Relaxed structures: HfTa2C2

Films of HfTa2C2 with (010) faces were cut to different thicknesses. Each has the bulk's composition, and bare surfaces. Indices refer to the conventional cell of the ordered crystal (Immm). The in-plane lattice was held at the bulk's, and all atoms relaxed.

HfTa2C2 (Immm), relaxed in r2SCAN+D3(BJ)+SOC:
{"group": "Immm", "cell": {"a": 3.197, "b": 4.325, "c": 9.767}, "sites": [["C", "4j", 0, 0.5, 0.3328], ["Hf", "2a", 0, 0, 0], ["Ta", "4i", 0, 0, 0.3176]]}

The (010) surface of HfTa2C2 (Immm), 4.3 Å film, relaxed in r2SCAN:
10
Lattice="9.8254 0 0 0 3.2116 0 0 0 15.1622" pbc="T T F"
C 3.176 0 6.354
C 6.649 0 6.354
Ta 1.802 1.606 6.585
Hf 4.913 1.606 6.623
Ta 8.024 1.606 6.585
Hf 0 0 8.539
Ta 3.111 0 8.577
Ta 6.715 0 8.577
C 1.737 1.606 8.808
C 8.089 1.606 8.808

The (010) surface of HfTa2C2 (Immm), 4.3 Å film, relaxed in PBEsol:
10
Lattice="9.7451 0 0 0 3.192 0 0 0 15.1622" pbc="T T F"
C 3.156 0 6.368
C 6.589 0 6.368
Ta 1.776 1.596 6.59
Hf 4.873 1.596 6.617
Ta 7.969 1.596 6.59
Hf 0 0 8.545
Ta 3.097 0 8.572
Ta 6.648 0 8.572
C 1.716 1.596 8.794
C 8.029 1.596 8.794

The (010) surface of HfTa2C2 (Immm), 4.3 Å film, relaxed in r2SCAN+D3(BJ)+SOC:
10
Lattice="9.7668 0 0 0 3.1972 0 0 0 15.1622" pbc="T T F"
C 3.148 0 6.349
C 6.619 0 6.349
Ta 1.767 1.599 6.587
Hf 4.883 1.599 6.59
Ta 8 1.599 6.587
Hf 0 0 8.573
Ta 3.117 0 8.575
Ta 6.65 0 8.575
C 1.736 1.599 8.813
C 8.031 1.599 8.813

The (010) surface of HfTa2C2 (Immm), 6.5 Å film, relaxed in r2SCAN:
15
Lattice="9.8254 0 0 0 3.2116 0 0 0 17.3245" pbc="T T F"
C 3.201 0 6.347
C 6.624 0 6.347
Ta 1.854 1.606 6.617
Ta 7.971 1.606 6.617
Hf 4.913 1.606 6.656
Hf 0 0 8.662
Ta 3.231 0 8.662
Ta 6.595 0 8.662
C 1.682 1.606 8.662
C 8.144 1.606 8.662
Ta 1.854 1.606 10.708
Hf 4.913 1.606 10.668
Ta 7.971 1.606 10.708
C 3.201 0 10.977
C 6.624 0 10.977

The (010) surface of HfTa2C2 (Immm), 6.5 Å film, relaxed in PBEsol:
15
Lattice="9.7451 0 0 0 3.192 0 0 0 17.3245" pbc="T T F"
C 3.183 0 6.367
C 6.562 0 6.367
Ta 1.824 1.596 6.617
Ta 7.921 1.596 6.617
Hf 4.873 1.596 6.669
Hf 0 0 8.662
Ta 3.187 0 8.662
Ta 6.558 0 8.662
C 1.662 1.596 8.662
C 8.083 1.596 8.662
Ta 1.824 1.596 10.708
Hf 4.873 1.596 10.655
Ta 7.921 1.596 10.708
C 3.183 0 10.958
C 6.562 0 10.958

The (010) surface of HfTa2C2 (Immm), 6.5 Å film, relaxed in r2SCAN+D3(BJ)+SOC:
15
Lattice="9.7668 0 0 0 3.1972 0 0 0 17.3245" pbc="T T F"
C 3.179 0 6.348
C 6.588 0 6.348
Ta 1.827 1.599 6.612
Hf 4.883 1.599 6.649
Ta 7.939 1.599 6.612
Hf 0 0 8.662
Ta 3.207 0 8.662
Ta 6.56 0 8.662
C 1.668 1.599 8.662
C 8.099 1.599 8.662
Ta 1.827 1.599 10.712
Hf 4.883 1.599 10.676
Ta 7.939 1.599 10.712
C 3.179 0 10.976
C 6.588 0 10.976

The (010) surface of HfTa2C2 (Immm), 8.6 Å film, relaxed in r2SCAN:
20
Lattice="9.8254 0 0 0 3.2116 0 0 0 19.4867" pbc="T T F"
C 3.201 0 6.385
C 6.625 0 6.385
Ta 1.837 1.606 6.591
Ta 7.989 1.606 6.591
Hf 4.913 1.606 6.714
C 1.649 1.606 8.634
C 8.177 1.606 8.634
Hf 0 0 8.72
Ta 3.163 0 8.71
Ta 6.662 0 8.71
Ta 1.75 1.606 10.777
Hf 4.913 1.606 10.767
Ta 8.076 1.606 10.777
C 3.264 0 10.853
C 6.561 0 10.853
Hf 0 0 12.772
Ta 3.076 0 12.896
Ta 6.749 0 12.896
C 1.712 1.606 13.101
C 8.114 1.606 13.101

The (010) surface of HfTa2C2 (Immm), 8.6 Å film, relaxed in PBEsol:
20
Lattice="9.7451 0 0 0 3.192 0 0 0 19.4867" pbc="T T F"
C 3.178 0 6.4
C 6.567 0 6.4
Ta 1.807 1.596 6.598
Ta 7.938 1.596 6.598
Hf 4.873 1.596 6.717
C 1.635 1.596 8.644
C 8.11 1.596 8.644
Hf 0 0 8.717
Ta 3.135 0 8.705
Ta 6.61 0 8.705
C 3.238 0 10.843
C 6.508 0 10.843
Ta 1.737 1.596 10.781
Hf 4.873 1.596 10.77
Ta 8.008 1.596 10.781
Hf 0 0 12.77
Ta 3.065 0 12.889
Ta 6.68 0 12.889
C 1.694 1.596 13.087
C 8.051 1.596 13.087

The (010) surface of HfTa2C2 (Immm), 8.6 Å film, relaxed in r2SCAN+D3(BJ)+SOC:
20
Lattice="9.7668 0 0 0 3.1972 0 0 0 19.4867" pbc="T T F"
C 3.177 0 6.384
C 6.589 0 6.384
Ta 1.811 1.599 6.591
Ta 7.956 1.599 6.591
Hf 4.883 1.599 6.706
C 1.639 1.599 8.638
C 8.128 1.599 8.638
Hf 0 0 8.722
Ta 3.147 0 8.706
Ta 6.62 0 8.706
C 3.244 0 10.849
C 6.522 0 10.849
Ta 1.736 1.599 10.781
Hf 4.883 1.599 10.764
Ta 8.031 1.599 10.781
Hf 0 0 12.78
Ta 3.073 0 12.896
Ta 6.694 0 12.896
C 1.706 1.599 13.103
C 8.061 1.599 13.103
